Relaxed structures: Sr2SiCO6

Biaxial strain was applied to Sr2SiCO6 in the (0001) plane. Positive strain is tensile. The atoms and the rest of the lattice relaxed, so that the only stress is the imposed one.

Sr2SiCO6 (R32), +1% biaxial strain in the (0001) plane, relaxed in PBE (Quantum ESPRESSO):
{"group": "R32", "cell": {"a": 5.53, "c": 18.0}, "sites": [["C", "3b", 0, 0, 0.5], ["O", "9d", 0, 0.7141, 0], ["O", "9e", 0, 0.2358, 0.5], ["Si", "3a", 0, 0, 0], ["Sr", "6c", 0, 0, 0.2483]]}

Sr2SiCO6 (R32), +2% biaxial strain in the (0001) plane, relaxed in PBE (Quantum ESPRESSO):
{"group": "R32", "cell": {"a": 5.585, "c": 17.767}, "sites": [["C", "3b", 0, 0, 0.5], ["O", "9d", 0, 0.7167, 0], ["O", "9e", 0, 0.2337, 0.5], ["Si", "3a", 0, 0, 0], ["Sr", "6c", 0, 0, 0.2485]]}

Sr2SiCO6 (R32), +3% biaxial strain in the (0001) plane, relaxed in PBE (Quantum ESPRESSO):
{"group": "R32", "cell": {"a": 5.64, "c": 17.538}, "sites": [["C", "3b", 0, 0, 0.5], ["O", "9d", 0, 0.7192, 0], ["O", "9e", 0, 0.2316, 0.5], ["Si", "3a", 0, 0, 0], ["Sr", "6c", 0, 0, 0.2488]]}

Sr2SiCO6 (R32), +3% biaxial strain in the (0001) plane, other dimensions held, relaxed in PBE (Quantum ESPRESSO):
{"group": "R32", "cell": {"a": 5.64, "c": 18.243}, "sites": [["C", "3b", 0, 0, 0.5], ["O", "9d", 0, 0.7188, 0], ["O", "9e", 0, 0.2319, 0.5], ["Si", "3a", 0, 0, 0], ["Sr", "6c", 0, 0, 0.2493]]}
